Relaxed structures: WTe2

The amount of Bi in a sheet of strained WTe2 was varied, by putting it in place of one W atom in cells of 36, 21 and 12 atoms. In each cell the atoms relaxed at a fixed lattice.

A sheet of WTe2, under -0.75% of biaxial strain in its plane, relaxed in PBE (Quantum ESPRESSO):
3
Lattice="3.5323 0 0 -1.7662 3.0591 0 0 0 16.6369" pbc="T T F"
Te 0 2.039 6.485
W 1.766 1.02 8.318
Te 0 2.039 10.152

Bi substituting for W in a sheet of WTe2, under -0.75% of biaxial strain in its plane, 8.33% Bi, relaxed in PBE (Quantum ESPRESSO):
36
Lattice="0 12.2364 0 -10.597 -6.1182 0 0 0 16.6369" pbc="T T F"
Te -6.817 -3.936 6.417
Te -5.206 -0.969 6.415
Te -10.594 1.934 6.415
Te -7.067 1.934 6.415
Te -3.623 2.095 6.415
Te -0.248 2.182 6.417
Te -8.831 4.812 6.417
Te -1.859 5.149 6.415
Te -3.442 8.213 6.415
Te -8.831 -1.083 6.548
Te -1.711 -0.988 6.548
Te -5.353 5.13 6.548
Bi -8.831 -5.098 8.318
W -3.53 -2.038 8.318
W -6.889 -1.917 8.318
W -8.831 1.017 8.318
W -5.299 1.02 8.318
W -1.96 1.111 8.318
W -7.047 3.865 8.318
W -3.535 4.08 8.318
W -0.176 4.201 8.318
W -1.766 7.138 8.318
W -5.105 7.229 8.318
W -0.018 9.984 8.318
Te -8.831 -1.083 10.089
Te -1.711 -0.988 10.089
Te -5.353 5.13 10.089
Te -6.817 -3.936 10.22
Te -5.206 -0.969 10.222
Te -10.594 1.934 10.222
Te -7.067 1.934 10.222
Te -3.623 2.095 10.222
Te -0.248 2.182 10.22
Te -8.831 4.812 10.22
Te -1.859 5.149 10.222
Te -3.442 8.213 10.222

Bi substituting for W in a sheet of WTe2, under -0.75% of biaxial strain in its plane, 14.3% Bi, spin-polarized, relaxed in PBE (Quantum ESPRESSO):
21
Lattice="-1.7662 9.1773 0 -7.0647 -6.1182 0 0 0 16.6369" pbc="T T F"
Te -1.766 5.098 6.298
Te -5.274 -1.134 6.428
Te -1.68 -0.941 6.428
Te -3.643 2.075 6.428
Te -7.316 -3.941 6.477
Te -7.058 1.752 6.477
Te -5.053 5.247 6.477
W -7.17 -1.816 8.318
W -3.417 -1.827 8.318
W -5.172 0.814 8.318
W -2.007 1.013 8.318
Bi -7.065 4.079 8.318
W -3.286 4.059 8.318
W -1.907 6.935 8.318
Te -7.316 -3.941 10.16
Te -5.274 -1.134 10.209
Te -1.68 -0.941 10.209
Te -7.058 1.752 10.16
Te -3.643 2.075 10.209
Te -5.053 5.247 10.16
Te -1.766 5.098 10.339

Bi substituting for W in a sheet of WTe2, under -0.75% of biaxial strain in its plane, 25% Bi, relaxed in PBE (Quantum ESPRESSO):
12
Lattice="7.0647 0 0 -3.5323 6.1182 0 0 0 16.6369" pbc="T T F"
Te 3.737 2.2 5.977
Te -1.804 4.837 5.976
Te -0.002 2.039 6.439
Te 1.707 5.131 6.796
Bi 2.126 0.809 8.324
W 5.068 1.505 8.324
W 3.88 3.879 8.324
W -0.536 4.033 8.324
Te 1.707 5.131 9.852
Te -0.002 2.039 10.209
Te 3.737 2.2 10.671
Te -1.804 4.837 10.672
